Crystal record: Ga6N2As3Sb (P3m1)

The starting structure is that of GaN (P6_3mc), with 1/2 of the N replaced by As and 1/6 of the N replaced by Sb in one ordered arrangement.

The geometry is from LDA (Quantum ESPRESSO, 50 Ry cutoff) under symmetry constraints. Values from the machine-learned potential PET-MAD-S 1.6 and LAK (VASP) follow a separate relaxation.

Computing times, on virtual CPUs of a shared server
Method | k-points | One run
LDA (Quantum ESPRESSO) | 8×8×2 | 3 min on 8 CPUs
LAK (VASP) | 8×8×2 | not given
PET-MAD-S 1.6 | n/a | under 1 s on 1 CPU
One run is the wall time to compute the 12-atom cell from scratch, at fixed geometry with those k-points, plus any analysis of its bands, orbitals and charges, which differs between methods.

A machine-learned potential finds that this structure, once disturbed, distorts and gains at least 98 meV per atom.

data_Ga6N2As3Sb
_symmetry_space_group_name_H-M 'P3m1'
_symmetry_Int_Tables_number 156
_cell_length_a 3.74
_cell_length_b 3.74
_cell_length_c 18.806
_cell_angle_alpha 90
_cell_angle_beta 90
_cell_angle_gamma 120
loop_
_atom_site_label
_atom_site_fract_x
_atom_site_fract_y
_atom_site_fract_z
N1 0.6667 0.3333 0.2919
N2 0.6667 0.3333 0.9565
Ga1 0.6667 0.3333 0.1904
Ga2 0.3333 0.6667 0.3167
Ga3 0.6667 0.3333 0.4955
Ga4 0.3333 0.6667 0.6738
Ga5 0.6667 0.3333 0.8532
Ga6 0.3333 0.6667 0.9792
As1 0.6667 0.3333 0.6241
As2 0.3333 0.6667 0.4464
As3 0.3333 0.6667 0.8019
Sb1 0.3333 0.6667 0.1204

Formation energy (eV/atom): LDA gives −0.083, PET-MAD-S 1.6 gives −0.109
Volume per atom (Å³): LDA gives 18.99, PET-MAD-S 1.6 gives 19.66, LAK gives 20.69
Bulk modulus (GPa): PET-MAD-S 1.6 gives 77

It has no band gap in LDA.

At 0 K, PET-MAD-S 1.6 finds no imaginary vibration in a supercell of 48 atoms.